Relaxed structures: CoFe

One point defect at a time was put into strained CoFe: Fe vacancy; Fe-on-Co antisite. The perfect cell has 32 atoms. Its lattice was held, and the atoms relaxed.

CoFe (P4/mmm), under -3.6% of biaxial strain in the (001) plane, spin-polarized, relaxed in PBEsol (VASP):
{"group": "P4/mmm", "cell": {"a": 2.698, "c": 2.94}, "sites": [["Co", "1d", 0.5, 0.5, 0.5], ["Fe", "1a", 0, 0, 0]]}

A neutral Fe vacancy in CoFe (P4/mmm), under -3.6% of biaxial strain in the (001) plane, 32-atom cell, spin-polarized, relaxed in PBEsol (VASP):
{"group": "I4/mmm", "cell": {"a": 7.632, "c": 11.759}, "sites": [["Co", "16n", 0, 0.2462, 0.1237], ["Co", "16n", 0, 0.2499, 0.3762], ["Fe", "2b", 0, 0, 0.5], ["Fe", "4c", 0, 0.5, 0], ["Fe", "4d", 0, 0.5, 0.25], ["Fe", "4e", 0, 0, 0.2499], ["Fe", "8f", 0.25, 0.25, 0.25], ["Fe", "8h", 0.2464, 0.2464, 0]]}

A neutral Fe-on-Co antisite in CoFe (P4/mmm), under -3.6% of biaxial strain in the (001) plane, 32-atom cell, spin-polarized, relaxed in PBEsol (VASP):
{"group": "I4/mmm", "cell": {"a": 7.632, "c": 11.759}, "sites": [["Co", "2a", 0, 0, 0], ["Co", "4c", 0, 0.5, 0], ["Co", "4d", 0, 0.5, 0.25], ["Co", "4e", 0, 0, 0.2504], ["Co", "8f", 0.25, 0.25, 0.25], ["Co", "8h", 0.2492, 0.2492, 0], ["Fe", "2b", 0, 0, 0.5], ["Fe", "16n", 0, 0.25, 0.1251], ["Fe", "16n", 0, 0.25, 0.3752]]}
